Relaxed structures: TiPt2S5Se

In TiPt2S5Se, every Ti atom was replaced by V, Zr, Nb or Hf. Each began in the structure of TiPt2S5Se, and the atoms and the lattice relaxed within its symmetry.

TiPt2S5Se (P3m1), relaxed in HSE06+D3(BJ):
{"group": "P3m1", "cell": {"a": 3.495, "c": 15.359}, "sites": [["Pt", "1b", "1/3", "2/3", 0.6761], ["Pt", "1b", "1/3", "2/3", 0.9882], ["S", "1a", 0, 0, 0.5961], ["S", "1a", 0, 0, 0.9091], ["S", "1c", "2/3", "1/3", 0.0682], ["S", "1c", "2/3", "1/3", 0.4261], ["S", "1c", "2/3", "1/3", 0.7552], ["Se", "1a", 0, 0, 0.2402], ["Ti", "1b", "1/3", "2/3", 0.3409]]}

VPt2S5Se (P3m1), spin-polarized, relaxed in rVV10:
{"group": "P3m1", "cell": {"a": 3.563, "c": 16.035}, "sites": [["Pt", "1b", "1/3", "2/3", 0.6703], ["Pt", "1b", "1/3", "2/3", 0.9929], ["S", "1a", 0, 0, 0.5906], ["S", "1a", 0, 0, 0.9135], ["S", "1c", "2/3", "1/3", 0.0726], ["S", "1c", "2/3", "1/3", 0.4218], ["S", "1c", "2/3", "1/3", 0.7496], ["Se", "1a", 0, 0, 0.2456], ["V", "1b", "1/3", "2/3", 0.3432]]}

VPt2S5Se (P3m1), spin-polarized, relaxed in HSE06+D3(BJ):
{"group": "P3m1", "cell": {"a": 3.473, "c": 15.271}, "sites": [["Pt", "1b", "1/3", "2/3", 0.6726], ["Pt", "1b", "1/3", "2/3", 0.9903], ["S", "1a", 0, 0, 0.5915], ["S", "1a", 0, 0, 0.9097], ["S", "1c", "2/3", "1/3", 0.0714], ["S", "1c", "2/3", "1/3", 0.4255], ["S", "1c", "2/3", "1/3", 0.753], ["Se", "1a", 0, 0, 0.2439], ["V", "1b", "1/3", "2/3", 0.3421]]}

ZrPt2S5Se (P3m1), relaxed in r2SCAN+D3(BJ):
{"group": "P3m1", "cell": {"a": 3.601, "c": 16.139}, "sites": [["Pt", "1b", "1/3", "2/3", 0.6796], ["Pt", "1b", "1/3", "2/3", 0.9851], ["S", "1a", 0, 0, 0.6051], ["S", "1a", 0, 0, 0.9113], ["S", "1c", "2/3", "1/3", 0.0596], ["S", "1c", "2/3", "1/3", 0.4298], ["S", "1c", "2/3", "1/3", 0.7533], ["Se", "1a", 0, 0, 0.2365], ["Zr", "1b", "1/3", "2/3", 0.3399]]}

ZrPt2S5Se (P3m1), relaxed in rVV10:
{"group": "P3m1", "cell": {"a": 3.661, "c": 16.116}, "sites": [["Pt", "1b", "1/3", "2/3", 0.679], ["Pt", "1b", "1/3", "2/3", 0.9857], ["S", "1a", 0, 0, 0.6028], ["S", "1a", 0, 0, 0.9101], ["S", "1c", "2/3", "1/3", 0.0619], ["S", "1c", "2/3", "1/3", 0.4305], ["S", "1c", "2/3", "1/3", 0.7545], ["Se", "1a", 0, 0, 0.2351], ["Zr", "1b", "1/3", "2/3", 0.3403]]}

ZrPt2S5Se (P3m1), relaxed in HSE06+D3(BJ):
{"group": "P3m1", "cell": {"a": 3.564, "c": 15.318}, "sites": [["Pt", "1b", "1/3", "2/3", 0.6819], ["Pt", "1b", "1/3", "2/3", 0.9834], ["S", "1a", 0, 0, 0.6042], ["S", "1a", 0, 0, 0.9066], ["S", "1c", "2/3", "1/3", 0.061], ["S", "1c", "2/3", "1/3", 0.4341], ["S", "1c", "2/3", "1/3", 0.7586], ["Se", "1a", 0, 0, 0.2307], ["Zr", "1b", "1/3", "2/3", 0.3394]]}

NbPt2S5Se (P3m1), relaxed in rVV10:
{"group": "P3m1", "cell": {"a": 3.576, "c": 16.371}, "sites": [["Nb", "1b", "1/3", "2/3", 0.3413], ["Pt", "1b", "1/3", "2/3", 0.6746], ["Pt", "1b", "1/3", "2/3", 0.9887], ["S", "1a", 0, 0, 0.5969], ["S", "1a", 0, 0, 0.9114], ["S", "1c", "2/3", "1/3", 0.0664], ["S", "1c", "2/3", "1/3", 0.4302], ["S", "1c", "2/3", "1/3", 0.7517], ["Se", "1a", 0, 0, 0.2388]]}

NbPt2S5Se (P3m1), relaxed in HSE06+D3(BJ):
{"group": "P3m1", "cell": {"a": 3.474, "c": 15.528}, "sites": [["Nb", "1b", "1/3", "2/3", 0.3403], ["Pt", "1b", "1/3", "2/3", 0.6758], ["Pt", "1b", "1/3", "2/3", 0.988], ["S", "1a", 0, 0, 0.596], ["S", "1a", 0, 0, 0.9089], ["S", "1c", "2/3", "1/3", 0.0678], ["S", "1c", "2/3", "1/3", 0.4336], ["S", "1c", "2/3", "1/3", 0.7549], ["Se", "1a", 0, 0, 0.2347]]}

HfPt2S5Se (P3m1), relaxed in r2SCAN+D3(BJ) (doubtful: two programs disagree under rVV10):
{"group": "P3m1", "cell": {"a": 3.59, "c": 16.244}, "sites": [["Hf", "1b", "1/3", "2/3", 0.3398], ["Pt", "1b", "1/3", "2/3", 0.6795], ["Pt", "1b", "1/3", "2/3", 0.985], ["S", "1a", 0, 0, 0.6051], ["S", "1a", 0, 0, 0.9113], ["S", "1c", "2/3", "1/3", 0.0594], ["S", "1c", "2/3", "1/3", 0.4279], ["S", "1c", "2/3", "1/3", 0.7532], ["Se", "1a", 0, 0, 0.2386]]}

HfPt2S5Se (P3m1), relaxed in rVV10 (doubtful: two programs disagree under rVV10):
{"group": "P3m1", "cell": {"a": 3.652, "c": 16.177}, "sites": [["Hf", "1b", "1/3", "2/3", 0.3402], ["Pt", "1b", "1/3", "2/3", 0.679], ["Pt", "1b", "1/3", "2/3", 0.9856], ["S", "1a", 0, 0, 0.6028], ["S", "1a", 0, 0, 0.91], ["S", "1c", "2/3", "1/3", 0.0618], ["S", "1c", "2/3", "1/3", 0.4291], ["S", "1c", "2/3", "1/3", 0.7545], ["Se", "1a", 0, 0, 0.2369]]}

HfPt2S5Se (P3m1), relaxed in HSE06+D3(BJ):
{"group": "P3m1", "cell": {"a": 3.559, "c": 15.402}, "sites": [["Hf", "1b", "1/3", "2/3", 0.3393], ["Pt", "1b", "1/3", "2/3", 0.6822], ["Pt", "1b", "1/3", "2/3", 0.983], ["S", "1a", 0, 0, 0.6047], ["S", "1a", 0, 0, 0.9064], ["S", "1c", "2/3", "1/3", 0.0604], ["S", "1c", "2/3", "1/3", 0.4328], ["S", "1c", "2/3", "1/3", 0.7587], ["Se", "1a", 0, 0, 0.2323]]}

ZrPt2S5Se (P3m1), held on the lattice of TiPt2S5Se, relaxed in r2SCAN+D3(BJ):
{"group": "P3m1", "cell": {"a": 3.525, "c": 16.241}, "sites": [["Pt", "1b", "1/3", "2/3", 0.6775], ["Pt", "1b", "1/3", "2/3", 0.987], ["S", "1a", 0, 0, 0.6011], ["S", "1a", 0, 0, 0.9113], ["S", "1c", "2/3", "1/3", 0.0633], ["S", "1c", "2/3", "1/3", 0.4313], ["S", "1c", "2/3", "1/3", 0.7531], ["Se", "1a", 0, 0, 0.2355], ["Zr", "1b", "1/3", "2/3", 0.3399]]}

ZrPt2S5Se (P3m1), held on the lattice of TiPt2S5Se, relaxed in rVV10:
{"group": "P3m1", "cell": {"a": 3.589, "c": 16.147}, "sites": [["Pt", "1b", "1/3", "2/3", 0.6777], ["Pt", "1b", "1/3", "2/3", 0.9868], ["S", "1a", 0, 0, 0.5996], ["S", "1a", 0, 0, 0.9093], ["S", "1c", "2/3", "1/3", 0.0649], ["S", "1c", "2/3", "1/3", 0.4324], ["S", "1c", "2/3", "1/3", 0.7551], ["Se", "1a", 0, 0, 0.2338], ["Zr", "1b", "1/3", "2/3", 0.3404]]}

ZrPt2S5Se (P3m1), held on the lattice of TiPt2S5Se, relaxed in HSE06+D3(BJ):
{"group": "P3m1", "cell": {"a": 3.494, "c": 15.372}, "sites": [["Pt", "1b", "1/3", "2/3", 0.6804], ["Pt", "1b", "1/3", "2/3", 0.9847], ["S", "1a", 0, 0, 0.6007], ["S", "1a", 0, 0, 0.906], ["S", "1c", "2/3", "1/3", 0.0644], ["S", "1c", "2/3", "1/3", 0.4358], ["S", "1c", "2/3", "1/3", 0.759], ["Se", "1a", 0, 0, 0.2295], ["Zr", "1b", "1/3", "2/3", 0.3394]]}
